In4Ga3AlAs8 (P-4m2)

In4Ga3AlAs8 was derived from In4Ga3AlSb8 (P-4m2; itself made from InGaSb2 by substitution) by replacing Sb by As.

Our DFT code relaxed the cell in r2SCAN, with our DFT code's soft PAW datasets, plane waves to 500 eV, Gaussian smearing of 0.02 eV. That geometry also served for G0W0@HSE06 (VASP).

Computing times, on virtual CPUs of a shared AMD EPYC server
Method | k-points | One run
r2SCAN (our DFT code) | 6×6×1 | 1.7 min on 1 CPU
TPSS (VASP) | 6×6×1 | not given
sX-LDA (VASP) | 4×4×1 | not given
HSE06 (VASP) | 4×4×1 | not given
G0W0@HSE06 (VASP) | 3×3×1 | not given
One run is the wall time to compute the 16-atom cell from scratch, at fixed geometry with those k-points, plus any analysis of its bands, orbitals and charges, which differs between methods.

The G0W0@HSE06 gap is rough, as its basis and k-mesh aren't fully converged. For the thermal conductivity, force constants were fitted to randomly displaced supercells, with k-meshes of their own, for the phonons' Boltzmann equation with three-phonon, four-phonon and isotope scattering. The crystal is perfect, ordered and at its 0 K volume, and conduction and scattering by electrons are left out. With r2SCAN or PBEsol, half of about 90 measured crystals came within a fifth and nine in ten within a factor of 2, not counting the softest and most anharmonic, for which no value is given. Where a gap was too narrow for Born charges, long-range dipole forces are left out, which in tests changed a value by up to about 10%. A random alloy can conduct several times less than an ordered one, and tens of times less if its masses differ widely. A learned potential lacks long-range dipole forces, and is typically 10 to 25% from DFT.

{"space_group": "P-4m2 (No. 115)", "abc_angstrom": [4.156, 4.156, 23.628], "angles": [90, 90, 90], "sites": [["Al", "1d", 0, 0, 0.5], ["Ga", "2e", 0, 0, 0.2502], ["Ga", "1a", 0, 0, 0], ["In", "2f", 0.5, 0.5, 0.1251], ["In", "2f", 0.5, 0.5, 0.3752], ["As", "2g", 0.5, 0, 0.1926], ["As", "2g", 0, 0.5, 0.0576], ["As", "2g", 0, 0.5, 0.3077], ["As", "2g", 0.5, 0, 0.443]]}

At 0 K, r2SCAN finds no imaginary vibration at the zone centre.

Property | Method and value
Band gap (eV) | r2SCAN gives 0.50, G0W0@HSE06 gives 1.07
Formation energy (eV/atom) | r2SCAN gives −0.424
Volume per atom (Å³) | r2SCAN gives 25.51
Mean lattice thermal conductivity at 300 K (W/(m K)) | r2SCAN gives 17.5

In r2SCAN the valence edge is mainly As p; the conduction edge is mainly As s, Ga s and In s. Local-orbital rev-vdW-DF2 in the program CP2K disagrees on the band gap, giving 0.00 eV. LDA in the program GPAW disagrees on the band gap, giving 0.00 eV. evGW@r2SCAN in the program VASP has no result, as it failed a test of convergence.